Computed properties of MnTaMoIr (F-43m)

MnTaMoIr was modelled from TiTaMoIr (F-43m) by replacing Ti by Mn.

The geometry is from r2SCAN (our DFT code, 500 eV cutoff) under symmetry constraints. Values from PBEsol (our DFT code) and the machine-learned potential PET-OMat-S follow a separate relaxation.

Computing times, on virtual CPUs of a shared AMD EPYC server
Method | k-points | One run
r2SCAN (our DFT code) | 10×10×10 | 57 s on 1 CPU
r2SCAN (GPAW) | 10×10×10 | not given
PBEsol (our DFT code) | 10×10×10 | 44 s on 1 CPU
r2SCAN+SOC (VASP) | 10×10×10 | not given
SCAN (GPAW) | 10×10×10 | not given
MS-B86bl (VASP) | 10×10×10 | not given
PET-OMat-S | n/a | under 1 s on 1 CPU
PBEsol+DMFT (w2dynamics) | 16×16×16 | not given
One run is the wall time to compute the 4-atom cell from scratch, at fixed geometry with those k-points, plus any analysis of its bands, orbitals and charges, which differs between methods. DMFT's k-points and times are for primitive cells, which can have fewer atoms, and one run covers its bands and all the iterations of its loop.

r2SCAN tends to overstate a metal's moments. The formation energy's elemental references include antiferromagnetic fcc Mn. Bulk MnTaMoIr was computed with parallel spins. At its relaxed geometry under PBEsol, the lower of two antiparallel starts ends about 80 meV per magnetic atom higher, and no other order was tried. That test may not hold for r2SCAN, which finds much larger moments.

Property | r2SCAN | PBEsol | PET-OMat-S
Formation energy (eV/atom) | n/a | −0.183 | −0.236
Spin moment per atom (μB) | n/a | 0.73 | n/a
Volume per atom (Å³) | n/a | 14.77 | 15.27
Bulk modulus (GPa) | n/a | 248 | 210

The hybrid HSE06 in our DFT code has no result, as its electronic state failed the program's own checks. RPA@PBEsol in the program VASP has no result, as its orbitals don't keep the cell's spin state. Dynamical mean-field theory (PBEsol+DMFT in w2dynamics; U = 6 eV and J = 0.76 eV on Mn d; U = 3.2 eV and J = 0.53 eV on Mo d) describes the paramagnet at 600 K. Such results depend on U and J. The paramagnet is a bad metal, in which d electrons of Mn scatter too strongly to form quasiparticles, so it has no mass enhancement. It has unscreened d moments of up to 3.1 μB.

At 0 K, PBEsol finds no imaginary vibration at the zone centre.

data_MnTaMoIr
_symmetry_space_group_name_H-M 'F-43m'
_symmetry_Int_Tables_number 216
_cell_length_a 6.255
_cell_length_b 6.255
_cell_length_c 6.255
_cell_angle_alpha 90
_cell_angle_beta 90
_cell_angle_gamma 90
loop_
_atom_site_label
_atom_site_fract_x
_atom_site_fract_y
_atom_site_fract_z
Mn1 0 0 0
Mo1 0.25 0.25 0.25
Ta1 0 0 0.5
Ir1 0.25 0.25 0.75